Relaxed structures: PtFe

Biaxial strain was applied to PtFe in the (110) plane. Positive strain is tensile. The atoms and the rest of the lattice relaxed, so that the only stress is the imposed one.

PtFe (P4/mmm), -1.5% biaxial strain in the (110) plane, spin-polarized, not the ground state, relaxed in PBEsol (VASP):
{"group": "Cmmm", "cell": {"a": 3.762, "b": 3.885, "c": 3.596}, "sites": [["Fe", "2a", 0, 0, 0], ["Pt", "2c", 0, 0.5, 0.5]]}

PtFe (P4/mmm), -3% biaxial strain in the (110) plane, spin-polarized, not the ground state, relaxed in PBEsol (VASP):
{"group": "Cmmm", "cell": {"a": 3.705, "b": 3.95, "c": 3.541}, "sites": [["Fe", "2a", 0, 0, 0], ["Pt", "2c", 0, 0.5, 0.5]]}

PtFe (P4/mmm), -4.5% biaxial strain in the (110) plane, spin-polarized, not the ground state, relaxed in PBEsol (VASP):
{"group": "Cmmm", "cell": {"a": 3.647, "b": 4.017, "c": 3.486}, "sites": [["Fe", "2a", 0, 0, 0], ["Pt", "2c", 0, 0.5, 0.5]]}

PtFe (P4/mmm), -4.5% biaxial strain in the (110) plane, other dimensions held, spin-polarized, not the ground state, relaxed in PBEsol (VASP):
{"group": "Cmmm", "cell": {"a": 3.647, "b": 3.819, "c": 3.486}, "sites": [["Fe", "2a", 0, 0, 0], ["Pt", "2c", 0, 0.5, 0.5]]}
